Relaxed structures: Ta5Mo4Fe

One point defect at a time was put into Ta5Mo4Fe: Fe vacancy; Mo vacancy (8-fold site). The perfect cell has 40 atoms. Its lattice was held, and the atoms relaxed.

Ta5Mo4Fe (P4/mmm), spin-polarized, relaxed in r2SCAN+rVV10:
{"group": "P4/mmm", "cell": {"a": 3.188, "c": 15.841}, "sites": [["Fe", "1d", 0.5, 0.5, 0.5], ["Mo", "2h", 0.5, 0.5, 0.1017], ["Mo", "2h", 0.5, 0.5, 0.3057], ["Ta", "1a", 0, 0, 0], ["Ta", "2g", 0, 0, 0.2041], ["Ta", "2g", 0, 0, 0.4054]]}

A neutral Fe vacancy in Ta5Mo4Fe (P4/mmm), 40-atom cell, spin-polarized, relaxed in r2SCAN:
{"group": "I4/mmm", "cell": {"a": 6.394, "c": 31.764}, "sites": [["Fe", "2b", 0, 0, 0.5], ["Fe", "4c", 0, 0.5, 0], ["Mo", "4e", 0, 0, 0.0972], ["Mo", "4e", 0, 0, 0.199], ["Mo", "4e", 0, 0, 0.301], ["Mo", "4e", 0, 0, 0.4035], ["Mo", "8g", 0, 0.5, 0.0966], ["Mo", "8g", 0, 0.5, 0.1991], ["Ta", "8f", 0.25, 0.25, 0.25], ["Ta", "16m", 0.2472, 0.2472, 0.0466], ["Ta", "16m", 0.2495, 0.2495, 0.3524]]}

A neutral Fe vacancy in Ta5Mo4Fe (P4/mmm), 40-atom cell, spin-polarized, relaxed in PBEsol:
{"group": "I4/mmm", "cell": {"a": 6.343, "c": 31.533}, "sites": [["Fe", "2b", 0, 0, 0.5], ["Fe", "4c", 0, 0.5, 0], ["Mo", "4e", 0, 0, 0.097], ["Mo", "4e", 0, 0, 0.1988], ["Mo", "4e", 0, 0, 0.301], ["Mo", "4e", 0, 0, 0.4038], ["Mo", "8g", 0, 0.5, 0.0965], ["Mo", "8g", 0, 0.5, 0.199], ["Ta", "8f", 0.25, 0.25, 0.25], ["Ta", "16m", 0.2475, 0.2475, 0.0463], ["Ta", "16m", 0.2496, 0.2496, 0.3525]]}

A neutral Fe vacancy in Ta5Mo4Fe (P4/mmm), 40-atom cell, spin-polarized, relaxed in r2SCAN+rVV10:
{"group": "I4/mmm", "cell": {"a": 6.376, "c": 31.682}, "sites": [["Fe", "2b", 0, 0, 0.5], ["Fe", "4c", 0, 0.5, 0], ["Mo", "4e", 0, 0, 0.0972], ["Mo", "4e", 0, 0, 0.1989], ["Mo", "4e", 0, 0, 0.301], ["Mo", "4e", 0, 0, 0.4036], ["Mo", "8g", 0, 0.5, 0.0966], ["Mo", "8g", 0, 0.5, 0.199], ["Ta", "8f", 0.25, 0.25, 0.25], ["Ta", "16m", 0.2471, 0.2471, 0.0465], ["Ta", "16m", 0.2495, 0.2495, 0.3524]]}

A neutral Mo vacancy (8-fold site) in Ta5Mo4Fe (P4/mmm), 40-atom cell, spin-polarized, relaxed in r2SCAN:
{"group": "I4mm", "cell": {"a": 6.394, "c": 31.764}, "sites": [["Fe", "2a", 0, 0, 0.0003], ["Fe", "2a", 0, 0, 0.5001], ["Fe", "4b", 0, 0.5, 0.0002], ["Mo", "2a", 0, 0, 0.0977], ["Mo", "2a", 0, 0, 0.3008], ["Mo", "2a", 0, 0, 0.4026], ["Mo", "2a", 0, 0, 0.5973], ["Mo", "2a", 0, 0, 0.6992], ["Mo", "2a", 0, 0, 0.8005], ["Mo", "2a", 0, 0, 0.9028], ["Mo", "4b", 0, 0.5, 0.0979], ["Mo", "4b", 0, 0.5, 0.1991], ["Mo", "4b", 0, 0.5, 0.3], ["Mo", "4b", 0, 0.5, 0.4027], ["Ta", "8c", 0.2488, 0.2488, 0.2493], ["Ta", "8c", 0.2488, 0.2488, 0.1485], ["Ta", "8c", 0.2499, 0.2499, 0.048], ["Ta", "8c", 0.2499, 0.2499, 0.8515], ["Ta", "8c", 0.2499, 0.2499, 0.4527]]}

A neutral Mo vacancy (8-fold site) in Ta5Mo4Fe (P4/mmm), 40-atom cell, spin-polarized, relaxed in PBEsol:
{"group": "I4mm", "cell": {"a": 6.343, "c": 31.533}, "sites": [["Fe", "2a", 0, 0, 0.0003], ["Fe", "2a", 0, 0, 0.5001], ["Fe", "4b", 0, 0.5, 0.0001], ["Mo", "2a", 0, 0, 0.0975], ["Mo", "2a", 0, 0, 0.3009], ["Mo", "2a", 0, 0, 0.4028], ["Mo", "2a", 0, 0, 0.5972], ["Mo", "2a", 0, 0, 0.6991], ["Mo", "2a", 0, 0, 0.8004], ["Mo", "2a", 0, 0, 0.903], ["Mo", "4b", 0, 0.5, 0.0977], ["Mo", "4b", 0, 0.5, 0.1991], ["Mo", "4b", 0, 0.5, 0.3001], ["Mo", "4b", 0, 0.5, 0.4028], ["Ta", "8c", 0.2485, 0.2485, 0.2492], ["Ta", "8c", 0.2487, 0.2487, 0.1484], ["Ta", "8c", 0.2498, 0.2498, 0.4531], ["Ta", "8c", 0.2498, 0.2498, 0.0476], ["Ta", "8c", 0.2499, 0.2499, 0.8517]]}

A neutral Mo vacancy (8-fold site) in Ta5Mo4Fe (P4/mmm), 40-atom cell, spin-polarized, relaxed in r2SCAN+rVV10:
{"group": "I4mm", "cell": {"a": 6.376, "c": 31.682}, "sites": [["Fe", "2a", 0, 0, 0.0003], ["Fe", "2a", 0, 0, 0.5001], ["Fe", "4b", 0, 0.5, 0.0002], ["Mo", "2a", 0, 0, 0.0977], ["Mo", "2a", 0, 0, 0.3008], ["Mo", "2a", 0, 0, 0.4026], ["Mo", "2a", 0, 0, 0.5973], ["Mo", "2a", 0, 0, 0.6992], ["Mo", "2a", 0, 0, 0.8005], ["Mo", "2a", 0, 0, 0.9028], ["Mo", "4b", 0, 0.5, 0.0979], ["Mo", "4b", 0, 0.5, 0.1991], ["Mo", "4b", 0, 0.5, 0.3], ["Mo", "4b", 0, 0.5, 0.4027], ["Ta", "8c", 0.2486, 0.2486, 0.2492], ["Ta", "8c", 0.2486, 0.2486, 0.1486], ["Ta", "8c", 0.2499, 0.2499, 0.0479], ["Ta", "8c", 0.2499, 0.2499, 0.8515], ["Ta", "8c", 0.2499, 0.2499, 0.4528]]}
